Orthorhombic CuSn8Sb from first principles

CuSn8Sb was derived from AuSn8Sb (C222; itself made from AuSn4 by substitution) by replacing Au by Cu.

How was it computed?
We optimised the atoms and lattice with plane-wave PBEsol in VASP, keeping the symmetry. For comparison we relaxed it with the machine-learned potential MACE-MPA-0.

Computing times, on virtual CPUs of a shared server
Method | k-points | One run
PBEsol (VASP) | 5×5×4 | 4.1 min on 2 CPUs
r2SCAN (VASP) | 5×5×4 | 6.4 min on 4 CPUs
MACE-MPA-0 | n/a | under 1 s on 1 CPU
One run is the wall time to compute the 10-atom cell from scratch, at fixed geometry with those k-points, plus any analysis of its bands, orbitals and charges, which differs between methods.

A machine-learned potential finds that this structure, once disturbed, distorts and gains at least 15 meV per atom. The density of states is a broadened average over interpolated bands, and can be 20% or more from the value at the Fermi level itself. In a related crystal, the density of states at E_F still moved on a denser k-mesh.

Where are the atoms?
{"space_group": "C222 (No. 21)", "abc_angstrom": [6.483, 11.666, 6.842], "angles": [90, 90, 90], "sites": [["Sn", "8l", 0.3234, 0.1271, 0.1401], ["Sn", "8l", 0.1277, 0.1389, 0.6917], ["Sb", "2c", 0, 0.5, 0.5], ["Cu", "2a", 0, 0, 0]]}

What is known of its stability?
At 0 K, MACE-MPA-0 finds almost no stiffness against one strain. In PBEsol it is unstable against its elements.

What does the calculation predict?
Method | Formation energy (eV/atom) | Volume per atom (Å³) | Density of states at E_F (states/eV per atom)
PBEsol | 0.023 | 25.88 | 0.56
MACE-MPA-0 | 0.058 | 27.02 | n/a

It has no band gap in PBEsol, and the states at the Fermi level are mainly Sn p.